Relaxed structures: Ru2RhCo5

The amount of Fe in Ru2RhCo5 was varied, by putting it in place of one Ru atom (site 1 of 2) in cells of 32 and 16 atoms. In each cell the atoms and the lattice relaxed.

Ru2RhCo5 (P3m1), spin-polarized, relaxed in r2SCAN:
{"group": "P3m1", "cell": {"a": 2.604, "c": 16.354}, "sites": [["Co", "1a", 0, 0, 0.1877], ["Co", "1c", "2/3", "1/3", 0.0706], ["Co", "1c", "2/3", "1/3", 0.3078], ["Co", "1c", "2/3", "1/3", 0.5596], ["Co", "1c", "2/3", "1/3", 0.8125], ["Rh", "1a", 0, 0, 0.9415], ["Ru", "1a", 0, 0, 0.4344], ["Ru", "1a", 0, 0, 0.6859]]}

Ru2RhCo5 (P3m1), spin-polarized, relaxed in HSE06 (doubtful):
{"group": "P3m1", "cell": {"a": 2.673, "c": 16.781}, "sites": [["Co", "1a", 0, 0, 0.1827], ["Co", "1c", "2/3", "1/3", 0.0681], ["Co", "1c", "2/3", "1/3", 0.3065], ["Co", "1c", "2/3", "1/3", 0.5648], ["Co", "1c", "2/3", "1/3", 0.8147], ["Rh", "1a", 0, 0, 0.9416], ["Ru", "1a", 0, 0, 0.4315], ["Ru", "1a", 0, 0, 0.6901]]}

Ru2RhCo5 (P3m1), spin-polarized, relaxed in HISS (doubtful):
{"group": "P3m1", "cell": {"a": 2.672, "c": 17.002}, "sites": [["Co", "1a", 0, 0, 0.1821], ["Co", "1c", "2/3", "1/3", 0.0674], ["Co", "1c", "2/3", "1/3", 0.3043], ["Co", "1c", "2/3", "1/3", 0.5649], ["Co", "1c", "2/3", "1/3", 0.8164], ["Rh", "1a", 0, 0, 0.942], ["Ru", "1a", 0, 0, 0.4318], ["Ru", "1a", 0, 0, 0.6912]]}

Fe substituting for Ru (site 1 of 2) in Ru2RhCo5 (P3m1), 12.5% Fe, spin-polarized, relaxed in r2SCAN:
{"group": "P3m1", "cell": {"a": 5.183, "c": 16.458}, "sites": [["Co", "1a", 0, 0, 0.1878], ["Co", "1b", "1/3", "2/3", 0.0701], ["Co", "1b", "1/3", "2/3", 0.3068], ["Co", "1b", "1/3", "2/3", 0.5581], ["Co", "1b", "1/3", "2/3", 0.8133], ["Co", "3d", 0.0003, 0.5001, 0.1882], ["Co", "3d", 0.33, 0.165, 0.3059], ["Co", "3d", 0.3314, 0.1657, 0.5599], ["Co", "3d", 0.3336, 0.1668, 0.8132], ["Co", "3d", 0.3341, 0.167, 0.0705], ["Fe", "1a", 0, 0, 0.435], ["Rh", "1a", 0, 0, 0.9419], ["Rh", "3d", 0.5002, 0.0004, 0.9417], ["Ru", "1a", 0, 0, 0.6868], ["Ru", "3d", 0.0005, 0.5003, 0.6869], ["Ru", "3d", 0.0008, 0.5004, 0.4338]]}

Fe substituting for Ru (site 1 of 2) in Ru2RhCo5 (P3m1), 12.5% Fe, spin-polarized, relaxed in PBEsol (doubtful):
{"group": "P3m1", "cell": {"a": 5.153, "c": 16.104}, "sites": [["Co", "1a", 0, 0, 0.1894], ["Co", "1b", "1/3", "2/3", 0.0712], ["Co", "1b", "1/3", "2/3", 0.3094], ["Co", "1b", "1/3", "2/3", 0.5598], ["Co", "1b", "1/3", "2/3", 0.8105], ["Co", "3d", 0.3278, 0.1639, 0.5588], ["Co", "3d", 0.3285, 0.1643, 0.3102], ["Co", "3d", 0.3333, 0.1666, 0.0706], ["Co", "3d", 0.3338, 0.1669, 0.8109], ["Co", "3d", 0.5005, 0.001, 0.1895], ["Fe", "1a", 0, 0, 0.4339], ["Rh", "1a", 0, 0, 0.9401], ["Rh", "3d", 0.0002, 0.5001, 0.9403], ["Ru", "1a", 0, 0, 0.6855], ["Ru", "3d", 0.0006, 0.5003, 0.4348], ["Ru", "3d", 0.5004, 0.0007, 0.6849]]}

Fe substituting for Ru (site 1 of 2) in Ru2RhCo5 (P3m1), 25% Fe, spin-polarized, relaxed in r2SCAN:
16
Lattice="2.6018 0 0 -1.3009 2.2532 0 0 0 32.5731" pbc="T T T"
Co 1.301 0.751 1.21
Co 0 0 3.107
Co 1.301 0.751 5.117
Fe 0 0 7.049
Co 1.301 0.751 8.996
Ru 0 0 11.124
Co 1.301 0.751 13.186
Rh 0 0 15.293
Co 1.301 0.751 17.411
Co 0 0 19.324
Co 1.301 0.751 21.296
Ru 0 0 23.364
Co 1.301 0.751 25.413
Ru 0 0 27.481
Co 1.301 0.751 29.553
Rh 0 0 31.66

Fe substituting for Ru (site 1 of 2) in Ru2RhCo5 (P3m1), 25% Fe, spin-polarized, relaxed in PBEsol (doubtful):
16
Lattice="2.5746 0 0 -1.2873 2.2297 0 0 0 32.1459" pbc="T T T"
Co 1.287 0.743 1.181
Co 0 0 3.095
Co 1.287 0.743 5.028
Fe 0 0 7
Co 1.287 0.743 8.951
Ru 0 0 10.975
Co 1.287 0.743 12.99
Rh 0 0 15.072
Co 1.287 0.743 17.168
Co 0 0 19.083
Co 1.287 0.743 21.018
Ru 0 0 23.057
Co 1.287 0.743 25.082
Ru 0 0 27.109
Co 1.287 0.743 29.136
Rh 0 0 31.223

Fe substituting for Ru (site 1 of 2) in Ru2RhCo5 (P3m1), 25% Fe, spin-polarized, relaxed in HSE06 (doubtful):
16
Lattice="2.671 0 0 -1.3355 2.3131 0 0 0 33.2581" pbc="T T T"
Co 1.335 0.771 1.224
Co 0 0 3.145
Co 1.335 0.771 5.239
Fe 0 0 7.161
Co 1.335 0.771 9.149
Ru 0 0 11.38
Co 1.335 0.771 13.473
Rh 0 0 15.6
Co 1.335 0.771 17.718
Co 0 0 19.644
Co 1.335 0.771 21.724
Ru 0 0 23.814
Co 1.335 0.771 26.048
Ru 0 0 28.149
Co 1.335 0.771 30.233
Rh 0 0 32.364
